Relaxed structures: GaP

Biaxial strain was applied to GaP in the (110) plane. Positive strain is tensile. The atoms and the rest of the lattice relaxed, so that the only stress is the imposed one.

GaP (F-43m), -2% biaxial strain in the (110) plane, relaxed in PBEsol (VASP):
{"group": "Imm2", "cell": {"a": 3.766, "b": 3.889, "c": 5.327}, "sites": [["Ga", "2a", 0, 0, 0.0025], ["P", "2b", 0, 0.5, 0.2475]]}

GaP (F-43m), -1% biaxial strain in the (110) plane, relaxed in PBEsol (VASP):
{"group": "Imm2", "cell": {"a": 3.805, "b": 3.865, "c": 5.381}, "sites": [["Ga", "2a", 0, 0, 0.9988], ["P", "2b", 0, 0.5, 0.7512]]}

GaP (F-43m), +1% biaxial strain in the (110) plane, relaxed in PBEsol (VASP):
{"group": "Imm2", "cell": {"a": 3.823, "b": 3.882, "c": 5.49}, "sites": [["Ga", "2a", 0, 0, 0.001], ["P", "2b", 0, 0.5, 0.249]]}

GaP (F-43m), +2% biaxial strain in the (110) plane, relaxed in PBEsol (VASP):
{"group": "Imm2", "cell": {"a": 3.805, "b": 3.92, "c": 5.544}, "sites": [["Ga", "2a", 0, 0, 0.9981], ["P", "2b", 0, 0.5, 0.7519]]}

GaP (F-43m), +2% biaxial strain in the (110) plane, other dimensions held, relaxed in PBEsol (VASP):
{"group": "Imm2", "cell": {"a": 3.843, "b": 3.92, "c": 5.544}, "sites": [["Ga", "2a", 0, 0, 0.9988], ["P", "2b", 0, 0.5, 0.7512]]}
